NaLi2MoO4 (I-42m)

NaLi2MoO4 was built from NaLi2CrO4 (I-42m) by replacing Cr by Mo.

Method
VASP relaxed the cell in r2SCAN, with PBE PAW potentials (Li_sv, O, Na_pv, Mo_sv), a 520 eV cutoff, Gaussian smearing of 0.1 eV. That geometry also served for the hybrid HSE06 (VASP) and RPA@r2SCAN (VASP). A copy was also relaxed with PBEsol (VASP).

Computing times, on virtual CPUs of a shared Intel Xeon server
Method | k-points | One run
r2SCAN (VASP) | 11×11×11 | 3.6 min on 4 CPUs
PBEsol (VASP) | 11×11×11 | 2.8 min on 2 CPUs
MN15-L (VASP) | 11×11×11 | 16 min on 8 CPUs
r2SCAN+rVV10 (VASP) | 11×11×11 | 4.7 min on 4 CPUs
HSE06 (VASP) | 6×6×6 | 39 min on 16 CPUs
RPA@r2SCAN (VASP) | n/a | 55 min on 16 CPUs
One run is the wall time to compute the 8-atom cell from scratch, at fixed geometry with those k-points, plus any analysis of its bands, orbitals and charges, which differs between methods. The RPA's time for a cell covers about twenty starts of its program, on the primitive cell and several k-meshes, which count as one run.

The RPA's numerical error is about 5 meV per atom in a crystal with a clear gap and 15 in one without (40 in a magnetic metal), or at times three times that, so it doesn't resolve smaller differences. Bulk NaLi2MoO4 was computed with parallel spins. At its relaxed geometry under PBEsol, the lower of two antiparallel starts ends within 15 meV per magnetic atom, so the true order is left open.

Structure
The crystal is tetragonal, I-42m (No. 121), with a = 5.229 Å, c = 6.726 Å. Its sites are Li 4d (0, 1/2, 1/4); O 8i (0.284, 0.284, 0.136); Na 2a (0, 0, 0); Mo 2b (0, 0, 1/2).

Stability
At 0 K, the machine-learned potential PET-OMat-S finds it unstable, with imaginary vibration in a supercell of 64 atoms (down to 25i cm⁻¹).

Properties
Property | r2SCAN | HSE06 | PBEsol | RPA@r2SCAN
Band gap (eV) | 0.61 | 1.99 | 0.15 | n/a
Formation energy (eV/atom) | −2.160 | n/a | −1.983 | −2.036
Spin moment per atom (μB) | 0.13 | 0.12 | 0.13 | n/a
Volume per atom (Å³) | 11.49 | n/a | 11.56 | n/a

In r2SCAN the valence edge is mainly Mo d and O p; the conduction edge is mainly Mo d. The machine-learned potential PET-OMat-S disagrees on the volume per atom, giving 12.63 Å³. PBEsol+DMFT in the program w2dynamics has no result, as its self-consistent loop didn't settle.